Relaxed structures: ZrPtPd2

In ZrPtPd2, one Zr atom in 8 was replaced by Na, Ti or Hf. All runs used one cell of 32 atoms, in which the atoms and the lattice relaxed.

ZrPtPd2 (P4/mmm), relaxed in HSE12s:
{"group": "P4/mmm", "cell": {"a": 3.972, "c": 4.031}, "sites": [["Pd", "2e", 0, 0.5, 0.5], ["Pt", "1c", 0.5, 0.5, 0], ["Zr", "1a", 0, 0, 0]]}

Na substituting for Zr in ZrPtPd2 (P4/mmm), 1 in 8, relaxed in r2SCAN:
{"group": "I4/mmm", "cell": {"a": 11.278, "c": 8.056}, "sites": [["Na", "2a", 0, 0, 0], ["Pd", "16k", 0.1249, 0.3751, 0.25], ["Pd", "16m", 0.1261, 0.1261, 0.2515], ["Pt", "8i", 0, 0.2534, 0], ["Pt", "8j", 0, 0.2503, 0.5], ["Zr", "2b", 0, 0, 0.5], ["Zr", "4c", 0, 0.5, 0], ["Zr", "8h", 0.2496, 0.2496, 0.5]]}

Na substituting for Zr in ZrPtPd2 (P4/mmm), 1 in 8, relaxed in PBEsol:
{"group": "I4/mmm", "cell": {"a": 11.214, "c": 7.974}, "sites": [["Na", "2a", 0, 0, 0], ["Pd", "16k", 0.1249, 0.3751, 0.25], ["Pd", "16m", 0.1261, 0.1261, 0.2516], ["Pt", "8i", 0, 0.2531, 0], ["Pt", "8j", 0, 0.2502, 0.5], ["Zr", "2b", 0, 0, 0.5], ["Zr", "4c", 0, 0.5, 0], ["Zr", "8h", 0.2497, 0.2497, 0.5]]}

Na substituting for Zr in ZrPtPd2 (P4/mmm), 1 in 8, relaxed in HSE06:
{"group": "I4/mmm", "cell": {"a": 11.254, "c": 8.047}, "sites": [["Na", "2a", 0, 0, 0], ["Pd", "16k", 0.1248, 0.3752, 0.25], ["Pd", "16m", 0.1264, 0.1264, 0.2522], ["Pt", "8i", 0, 0.2542, 0], ["Pt", "8j", 0, 0.2505, 0.5], ["Zr", "2b", 0, 0, 0.5], ["Zr", "4c", 0, 0.5, 0], ["Zr", "8h", 0.2496, 0.2496, 0.5]]}

Ti substituting for Zr in ZrPtPd2 (P4/mmm), 1 in 8, relaxed in r2SCAN:
{"group": "I4/mmm", "cell": {"a": 11.231, "c": 8.078}, "sites": [["Pd", "16k", 0.1252, 0.3748, 0.25], ["Pd", "16m", 0.1238, 0.1238, 0.2476], ["Pt", "8i", 0, 0.2468, 0], ["Pt", "8j", 0, 0.2496, 0.5], ["Ti", "2a", 0, 0, 0], ["Zr", "2b", 0, 0, 0.5], ["Zr", "4c", 0, 0.5, 0], ["Zr", "8h", 0.2495, 0.2495, 0.5]]}

Ti substituting for Zr in ZrPtPd2 (P4/mmm), 1 in 8, relaxed in PBEsol:
{"group": "I4/mmm", "cell": {"a": 11.167, "c": 8.001}, "sites": [["Pd", "16k", 0.1252, 0.3748, 0.25], ["Pd", "16m", 0.1238, 0.1238, 0.2475], ["Pt", "8i", 0, 0.247, 0], ["Pt", "8j", 0, 0.2496, 0.5], ["Ti", "2a", 0, 0, 0], ["Zr", "2b", 0, 0, 0.5], ["Zr", "4c", 0, 0.5, 0], ["Zr", "8h", 0.2495, 0.2495, 0.5]]}

Ti substituting for Zr in ZrPtPd2 (P4/mmm), 1 in 8, relaxed in HSE06:
{"group": "I4/mmm", "cell": {"a": 11.21, "c": 8.051}, "sites": [["Pd", "16k", 0.1252, 0.3748, 0.25], ["Pd", "16m", 0.1239, 0.1239, 0.2481], ["Pt", "8i", 0, 0.2466, 0], ["Pt", "8j", 0, 0.2496, 0.5], ["Ti", "2a", 0, 0, 0], ["Zr", "2b", 0, 0, 0.5], ["Zr", "4c", 0, 0.5, 0], ["Zr", "8h", 0.2496, 0.2496, 0.5]]}

Hf substituting for Zr in ZrPtPd2 (P4/mmm), 1 in 8, relaxed in r2SCAN:
{"group": "I4/mmm", "cell": {"a": 11.264, "c": 8.093}, "sites": [["Hf", "2a", 0, 0, 0], ["Pd", "16k", 0.1251, 0.3749, 0.25], ["Pd", "16m", 0.1248, 0.1248, 0.2495], ["Pt", "8i", 0, 0.2494, 0], ["Pt", "8j", 0, 0.2499, 0.5], ["Zr", "2b", 0, 0, 0.5], ["Zr", "4c", 0, 0.5, 0], ["Zr", "8h", 0.2497, 0.2497, 0.5]]}

Hf substituting for Zr in ZrPtPd2 (P4/mmm), 1 in 8, relaxed in PBEsol:
{"group": "I4/mmm", "cell": {"a": 11.198, "c": 8.02}, "sites": [["Hf", "2a", 0, 0, 0], ["Pd", "16k", 0.125, 0.375, 0.25], ["Pd", "16m", 0.1248, 0.1248, 0.2496], ["Pt", "8i", 0, 0.2496, 0], ["Pt", "8j", 0, 0.2499, 0.5], ["Zr", "2b", 0, 0, 0.5], ["Zr", "4c", 0, 0.5, 0], ["Zr", "8h", 0.2497, 0.2497, 0.5]]}

Hf substituting for Zr in ZrPtPd2 (P4/mmm), 1 in 8, relaxed in HSE12s:
{"group": "I4/mmm", "cell": {"a": 11.231, "c": 8.06}, "sites": [["Hf", "2a", 0, 0, 0], ["Pd", "16k", 0.125, 0.375, 0.25], ["Pd", "16m", 0.1249, 0.1249, 0.2497], ["Pt", "8i", 0, 0.2497, 0], ["Pt", "8j", 0, 0.25, 0.5], ["Zr", "2b", 0, 0, 0.5], ["Zr", "4c", 0, 0.5, 0], ["Zr", "8h", 0.2497, 0.2497, 0.5]]}

Hf substituting for Zr in ZrPtPd2 (P4/mmm), 1 in 8, relaxed in HSE06:
{"group": "I4/mmm", "cell": {"a": 11.247, "c": 8.066}, "sites": [["Hf", "2a", 0, 0, 0], ["Pd", "16k", 0.125, 0.375, 0.25], ["Pd", "16m", 0.1249, 0.1249, 0.2497], ["Pt", "8i", 0, 0.2497, 0], ["Pt", "8j", 0, 0.25, 0.5], ["Zr", "2b", 0, 0, 0.5], ["Zr", "4c", 0, 0.5, 0], ["Zr", "8h", 0.2497, 0.2497, 0.5]]}
